Relaxed structures: InAlSb2

In InAlSb2, every Sb atom was replaced by N or Bi. Each began in the structure of InAlSb2, and the atoms and the lattice relaxed within its symmetry.

InAlBi2 (R3m), relaxed in r2SCAN:
{"group": "R3m", "cell": {"a": 4.639, "c": 45.539}, "sites": [["Al", "3a", 0, 0, 0.4981], ["Al", "3a", 0, 0, 0.7517], ["Bi", "3a", 0, 0, 0.0664], ["Bi", "3a", 0, 0, 0.3122], ["Bi", "3a", 0, 0, 0.5585], ["Bi", "3a", 0, 0, 0.8125], ["In", "3a", 0, 0, 0.0022], ["In", "3a", 0, 0, 0.2484]]}

InAlBi2 (R3m), relaxed in PBEsol:
{"group": "R3m", "cell": {"a": 4.622, "c": 45.305}, "sites": [["Al", "3a", 0, 0, 0.4979], ["Al", "3a", 0, 0, 0.7516], ["Bi", "3a", 0, 0, 0.0665], ["Bi", "3a", 0, 0, 0.3123], ["Bi", "3a", 0, 0, 0.5585], ["Bi", "3a", 0, 0, 0.8125], ["In", "3a", 0, 0, 0.0023], ["In", "3a", 0, 0, 0.2484]]}

InAlBi2 (R3m), relaxed in HSE06:
{"group": "R3m", "cell": {"a": 4.63, "c": 45.445}, "sites": [["Al", "3a", 0, 0, 0.4981], ["Al", "3a", 0, 0, 0.7518], ["Bi", "3a", 0, 0, 0.0663], ["Bi", "3a", 0, 0, 0.3123], ["Bi", "3a", 0, 0, 0.5585], ["Bi", "3a", 0, 0, 0.8126], ["In", "3a", 0, 0, 0.0021], ["In", "3a", 0, 0, 0.2484]]}

InAlBi2 (R3m), held on the lattice of InAlSb2, relaxed in r2SCAN:
{"group": "R3m", "cell": {"a": 4.5, "c": 44.127}, "sites": [["Al", "3a", 0, 0, 0.4976], ["Al", "3a", 0, 0, 0.7516], ["Bi", "3a", 0, 0, 0.0667], ["Bi", "3a", 0, 0, 0.3123], ["Bi", "3a", 0, 0, 0.5582], ["Bi", "3a", 0, 0, 0.8126], ["In", "3a", 0, 0, 0.0025], ["In", "3a", 0, 0, 0.2485]]}

InAlBi2 (R3m), held on the lattice of InAlSb2, relaxed in PBEsol:
{"group": "R3m", "cell": {"a": 4.482, "c": 43.884}, "sites": [["Al", "3a", 0, 0, 0.4974], ["Al", "3a", 0, 0, 0.7515], ["Bi", "3a", 0, 0, 0.0669], ["Bi", "3a", 0, 0, 0.3123], ["Bi", "3a", 0, 0, 0.5582], ["Bi", "3a", 0, 0, 0.8126], ["In", "3a", 0, 0, 0.0027], ["In", "3a", 0, 0, 0.2485]]}

InAlBi2 (R3m), held on the lattice of InAlSb2, relaxed in HSE06:
{"group": "R3m", "cell": {"a": 4.495, "c": 44.063}, "sites": [["Al", "3a", 0, 0, 0.2484], ["Al", "3a", 0, 0, 0.5023], ["Bi", "3a", 0, 0, 0.1874], ["Bi", "3a", 0, 0, 0.4418], ["Bi", "3a", 0, 0, 0.6877], ["Bi", "3a", 0, 0, 0.9333], ["In", "3a", 0, 0, 0.7516], ["In", "3a", 0, 0, 0.9975]]}
